Orthorhombic Ta2CoAl from first principles

This crystal was built from Ta2CuAl (Pmmm; itself made from TiAl by substitution) by replacing Cu by Co.

Method
We optimised the atoms and lattice with plane-wave PBEsol in VASP, keeping the symmetry. For comparison we relaxed it with the machine-learned potential PET-OMat-S.

Computing times, on virtual CPUs of a shared server
Method | k-points | One run
PBEsol (VASP) | 14×10×7 | 3.4 min on 1 CPU
PET-OMat-S | n/a | under 1 s on 1 CPU
One run is the wall time to compute the 4-atom cell from scratch, at fixed geometry with those k-points, plus any analysis of its bands, orbitals and charges, which differs between methods.

The density of states is a broadened average over interpolated bands, and can be 20% or more from the value at the Fermi level itself. In a related crystal, the mean Fermi velocity still moved on a denser k-mesh. The properties listed below are for a state with no moment on Co. The Fermi velocity is from interpolated bands, which at times puts it 10 to 20% too low.

Structure
The crystal is orthorhombic, Pmmm (No. 47), with a = 2.804 Å, b = 3.851 Å, c = 5.526 Å. Its sites are Al 1a (0, 0, 0); Co 1c (0, 0, 1/2); Ta 2t (1/2, 1/2, 0.259).

Properties
Property | PBEsol | PET-OMat-S
Formation energy (eV/atom) | −0.134 | −0.141
Volume per atom (Å³) | 14.92 | 15.38
Density of states at E_F (states/eV per atom) | 0.86 | n/a
Mean Fermi velocity (10⁵ m/s) | 3.2 | n/a

It has no band gap in PBEsol, and the states at the Fermi level are mainly Co d and Ta d.

Stability
At 0 K, PET-OMat-S finds it unstable against strain.